Relaxed structures: Fe2NiP

Films of Fe2NiP were cut with (100) or (110) faces. Each has the bulk's composition, and bare surfaces. The in-plane lattice was held at the bulk's, and all atoms relaxed.

Fe2NiP (I-4), spin-polarized, relaxed in r2SCAN:
{"group": "I-4", "cell": {"a": 8.989, "c": 4.403}, "sites": [["Fe", "8g", 0.0306, 0.141, 0.7664], ["Fe", "8g", 0.0759, 0.6093, 0.9731], ["Ni", "8g", 0.1717, 0.7206, 0.491], ["P", "8g", 0.0473, 0.2086, 0.2664]]}

Fe2NiP (I-4), spin-polarized, relaxed in PBEsol:
{"group": "I-4", "cell": {"a": 8.856, "c": 4.315}, "sites": [["Fe", "8g", 0.0298, 0.1384, 0.7665], ["Fe", "8g", 0.0787, 0.6062, 0.9803], ["Ni", "8g", 0.175, 0.719, 0.4997], ["P", "8g", 0.043, 0.2082, 0.2635]]}

The (100) surface of Fe2NiP (I-4), 8.9 Å film, spin-polarized, relaxed in r2SCAN:
32
Lattice="4.4033 0 0 0 8.9888 0 0 0 21.3275" pbc="T T F"
P 3.528 2.12 6.185
Fe 1.305 1.401 6.582
Fe 0.146 4.953 7.009
Fe 3.462 0.06 7.375
Fe 2.165 3.597 7.426
Ni 2.093 6.337 7.683
P 1.241 8.351 7.702
Ni 4.344 2.707 8.234
Ni 2.111 1.43 8.857
P 3.265 4.989 8.855
Ni 4.365 7.017 8.987
Fe 1.024 4.686 9.448
Fe 4.29 0.581 9.615
Fe 2.25 8.041 9.874
P 0.915 2.532 10.354
Fe 3.126 3.195 10.366
Fe 3.126 5.794 10.962
P 0.915 6.457 10.973
Fe 2.25 0.947 11.454
Fe 4.29 8.408 11.713
Fe 1.024 4.303 11.88
Ni 4.365 1.972 12.34
P 3.265 4 12.473
Ni 2.111 7.559 12.47
Ni 4.344 6.282 13.094
P 1.241 0.638 13.626
Ni 2.093 2.652 13.644
Fe 2.165 5.392 13.901
Fe 3.462 8.929 13.953
Fe 0.146 4.036 14.318
Fe 1.305 7.587 14.745
P 3.528 6.869 15.142

The (100) surface of Fe2NiP (I-4), 8.9 Å film, spin-polarized, relaxed in PBEsol:
32
Lattice="4.3146 0 0 0 8.8559 0 0 0 21.3275" pbc="T T F"
P 3.346 1.947 6.334
Fe 1.185 1.379 6.619
Fe 0.143 5.053 7.076
Fe 2.064 3.611 7.319
Fe 3.363 0.002 7.489
Ni 2.13 6.334 7.747
P 1.198 8.379 7.833
Ni 4.243 2.736 8.228
P 3.209 4.775 8.844
Ni 2.082 1.524 8.855
Ni 4.295 6.919 8.948
Fe 1.065 4.618 9.431
Fe 4.208 0.659 9.721
Fe 2.21 7.951 9.889
P 0.963 2.53 10.423
Fe 3.126 3.17 10.469
Fe 3.126 5.686 10.858
P 0.963 6.326 10.904
Fe 2.21 0.905 11.439
Fe 4.208 8.197 11.607
Fe 1.065 4.237 11.897
Ni 4.295 1.937 12.38
P 3.209 4.081 12.484
Ni 2.082 7.332 12.473
Ni 4.243 6.12 13.1
P 1.198 0.477 13.494
Ni 2.13 2.522 13.58
Fe 3.363 8.854 13.839
Fe 2.064 5.245 14.009
Fe 0.143 3.803 14.251
Fe 1.185 7.477 14.709
P 3.346 6.909 14.993

The (110) surface of Fe2NiP (I-4), 12.5 Å film, spin-polarized, relaxed in r2SCAN:
32
Lattice="4.4033 0 0 -2.2016 6.3561 0 0 0 24.1955" pbc="T T F"
Ni 2.198 3.395 6.689
P 3.397 1.632 6.843
P -0.978 5.157 6.763
Fe 1.225 5.765 6.822
Fe 1.193 1.056 6.885
Fe 0.102 3.385 7.718
Ni -0.229 5.911 8.826
Fe 2 4.663 8.866
Ni -0.242 0.924 8.974
Fe 2.029 2.13 8.981
Fe 0.135 3.422 10.088
P -1.098 5.225 10.689
P 3.363 1.676 10.965
Fe 1.12 5.761 11.003
Fe 1.166 1.05 11.16
Ni 2.231 3.499 11.483
Ni 0.029 2.857 12.712
Fe -1.035 5.306 13.035
Fe 3.322 0.595 13.193
P 1.162 4.68 13.231
P 1.104 1.131 13.507
Fe 2.337 2.934 14.107
Fe -0.173 4.226 15.214
Ni 1.96 5.432 15.222
Fe -0.201 1.693 15.329
Ni 1.973 0.445 15.37
Fe 2.304 2.971 16.477
Fe -1.008 5.301 17.31
Fe 3.426 0.591 17.374
P 1.223 1.199 17.433
P 1.196 4.724 17.353
Ni -0.004 2.961 17.507

The (110) surface of Fe2NiP (I-4), 12.5 Å film, spin-polarized, relaxed in PBEsol:
32
Lattice="4.3146 0 0 -2.1573 6.262 0 0 0 24.1955" pbc="T T F"
Ni 2.156 3.199 6.69
P -0.925 4.947 6.824
Fe 1.242 5.543 6.917
Fe 1.208 0.89 6.983
P 3.362 1.455 6.96
Fe 0.109 3.207 7.8
Ni -0.154 5.699 8.849
Fe 2.007 4.417 8.915
Ni -0.162 0.735 9.034
Fe 2.023 2.025 9.024
Fe 0.064 3.274 10.122
P -1.14 5.112 10.681
P 3.234 1.537 10.939
Fe 1.015 5.558 11.079
Fe 1.084 1.003 11.277
Ni 2.135 3.358 11.501
Ni -0.023 2.904 12.694
Fe -1.073 5.259 12.918
Fe 3.173 0.704 13.117
P 1.077 4.725 13.257
P 1.018 1.15 13.515
Fe 2.221 2.988 14.074
Fe -0.134 4.238 15.172
Ni 1.995 5.527 15.162
Ni 2.003 0.563 15.347
Fe -0.15 1.845 15.28
Fe 2.267 3.055 16.395
P 1.204 4.807 17.236
Fe -0.949 5.372 17.212
Fe 3.399 0.719 17.278
P 1.233 1.315 17.372
Ni -0.001 3.063 17.505
